Cubic Rb3SbSe4 from first principles

The starting structure is a calculated one from the Alexandria database (agm002315522).

How was it computed?
Structure relaxed by HSE06 in the program VASP. Also run on that structure: G0W0@PBE (ABINIT) and r2SCAN+SOC (VASP). Relaxed separately: r2SCAN (VASP).

Computing times, on virtual CPUs of a shared Intel Xeon server
Method | k-points | One run
HSE06 (VASP) | 3×3×3 | not given
r2SCAN (VASP) | 5×5×5 | not given
r2SCAN+SOC (VASP) | 5×5×5 | not given
DD-r2SCANH (VASP) | 3×3×3 | not given
G0W0@PBE (ABINIT) | 2×2×2 | 57 min on 8 CPUs
evGW0@PBEsol (VASP) | 2×2×2 | not given
One run is the wall time to compute the 8-atom cell from scratch, at fixed geometry with those k-points, plus any analysis of its bands, orbitals and charges, which differs between methods. One run of DD-r2SCANH (VASP) leaves out the run for its permittivity. Semilocal runs correct the energies, forces and stresses of HSE06 (VASP) for a coarse k-mesh, and a single run's time leaves them out.

The G0W0@PBE gap is rough, as its k-mesh is coarse.

Where are the atoms?
{"space_group": "I-43m (No. 217)", "abc_angstrom": [8.421, 8.421, 8.421], "angles": [90, 90, 90], "sites": [["Se", "8c", 0.3291, 0.3291, 0.3291], ["Rb", "6b", 0, 0, 0.5], ["Sb", "2a", 0, 0, 0]]}

Sb has 4 Se at 2.49 Å.

What does the calculation predict?
Band gap (eV): HSE06 gives 2.67, G0W0@PBE gives 3.18, r2SCAN gives 1.97, r2SCAN+SOC gives 2.01
Formation energy (eV/atom): HSE06 gives −0.959, r2SCAN gives −1.027
Volume per atom (Å³): HSE06 gives 37.33, r2SCAN gives 36.33
Harmonic-mean hole mass (m_e): r2SCAN gives 1.59

In HSE06 the conduction edge is mainly Se p and Sb s. The self-consistent evGW0@PBEsol in the program VASP gives a band gap of 3.41 eV. LDA in the program GPAW disagrees on the volume per atom, giving 32.22 Å³. Local-orbital vdW-DF2 in the program SIESTA disagrees on the band gap, giving 0.88 eV.

What is known of its stability?
At 0 K, PBEsol in the program VASP finds almost no stiffness against one strain.